Relaxed structures: Y2AuIn8

In Y2AuIn8, one Y atom in 6 was replaced by Zr or La. All runs used one cell of 33 atoms, in which the atoms and the lattice relaxed.

Y2AuIn8 (Cmmm), relaxed in PBEsol:
{"group": "Cmmm", "cell": {"a": 6.607, "b": 6.619, "c": 11.954}, "sites": [["Au", "2a", 0, 0, 0], ["In", "4f", 0.25, 0.25, 0.5], ["In", "4l", 0, 0.5, 0.3131], ["In", "8m", 0.25, 0.25, 0.1321], ["Y", "4k", 0, 0, 0.3148]]}

Zr substituting for Y in Y2AuIn8 (Cmmm), 1 in 6, relaxed in PBEsol:
{"group": "Cmm2", "cell": {"a": 6.567, "b": 19.733, "c": 11.982}, "sites": [["Au", "2a", 0, 0, 0.9981], ["Au", "4e", 0, 0.3343, 0.0022], ["In", "2b", 0, 0.5, 0.3145], ["In", "2b", 0, 0.5, 0.6855], ["In", "4c", 0.25, 0.25, 0.1316], ["In", "4c", 0.25, 0.25, 0.4994], ["In", "4c", 0.25, 0.25, 0.8681], ["In", "4e", 0, 0.1644, 0.313], ["In", "4e", 0, 0.167, 0.6864], ["In", "8f", 0.2478, 0.0823, 0.497], ["In", "8f", 0.2482, 0.0813, 0.1354], ["In", "8f", 0.2496, 0.4165, 0.8683], ["Y", "2a", 0, 0, 0.6838], ["Y", "4e", 0, 0.3318, 0.3144], ["Y", "4e", 0, 0.3345, 0.6823], ["Zr", "2a", 0, 0, 0.3203]]}

Zr substituting for Y in Y2AuIn8 (Cmmm), 1 in 6, relaxed in r2SCAN:
{"group": "Cmm2", "cell": {"a": 6.623, "b": 19.882, "c": 12.126}, "sites": [["Au", "2a", 0, 0, 0.9978], ["Au", "4e", 0, 0.3343, 0.0023], ["In", "2b", 0, 0.5, 0.313], ["In", "2b", 0, 0.5, 0.6872], ["In", "4c", 0.25, 0.25, 0.1304], ["In", "4c", 0.25, 0.25, 0.4993], ["In", "4c", 0.25, 0.25, 0.8689], ["In", "4e", 0, 0.1641, 0.3113], ["In", "4e", 0, 0.1671, 0.6882], ["In", "8f", 0.2477, 0.0822, 0.4969], ["In", "8f", 0.2481, 0.0811, 0.1346], ["In", "8f", 0.2494, 0.4164, 0.8694], ["Y", "2a", 0, 0, 0.6837], ["Y", "4e", 0, 0.3316, 0.3148], ["Y", "4e", 0, 0.3346, 0.6813], ["Zr", "2a", 0, 0, 0.3219]]}

La substituting for Y in Y2AuIn8 (Cmmm), 1 in 6, relaxed in PBEsol:
{"group": "Cmm2", "cell": {"a": 6.635, "b": 19.925, "c": 11.987}, "sites": [["Au", "2a", 0, 0, 0.0016], ["Au", "4e", 0, 0.3325, 0.9974], ["In", "2b", 0, 0.5, 0.3123], ["In", "2b", 0, 0.5, 0.6879], ["In", "4c", 0.25, 0.25, 0.132], ["In", "4c", 0.25, 0.25, 0.4999], ["In", "4c", 0.25, 0.25, 0.8678], ["In", "4e", 0, 0.1666, 0.6871], ["In", "4e", 0, 0.1689, 0.313], ["In", "8f", 0.2474, 0.4153, 0.5033], ["In", "8f", 0.2481, 0.4151, 0.1291], ["In", "8f", 0.2496, 0.083, 0.8675], ["La", "2a", 0, 0, 0.314], ["Y", "2a", 0, 0, 0.6857], ["Y", "4e", 0, 0.3321, 0.6874], ["Y", "4e", 0, 0.3349, 0.3149]]}

La substituting for Y in Y2AuIn8 (Cmmm), 1 in 6, relaxed in r2SCAN:
{"group": "Cmm2", "cell": {"a": 6.694, "b": 20.115, "c": 12.123}, "sites": [["Au", "2a", 0, 0, 0.0021], ["Au", "4e", 0, 0.3324, 0.9971], ["In", "2b", 0, 0.5, 0.3097], ["In", "2b", 0, 0.5, 0.6898], ["In", "4c", 0.25, 0.25, 0.131], ["In", "4c", 0.25, 0.25, 0.4999], ["In", "4c", 0.25, 0.25, 0.8688], ["In", "4e", 0, 0.1665, 0.6888], ["In", "4e", 0, 0.1692, 0.311], ["In", "8f", 0.2471, 0.4152, 0.5037], ["In", "8f", 0.248, 0.4149, 0.1278], ["In", "8f", 0.2495, 0.0829, 0.8686], ["La", "2a", 0, 0, 0.3143], ["Y", "2a", 0, 0, 0.6854], ["Y", "4e", 0, 0.332, 0.6872], ["Y", "4e", 0, 0.3351, 0.3154]]}
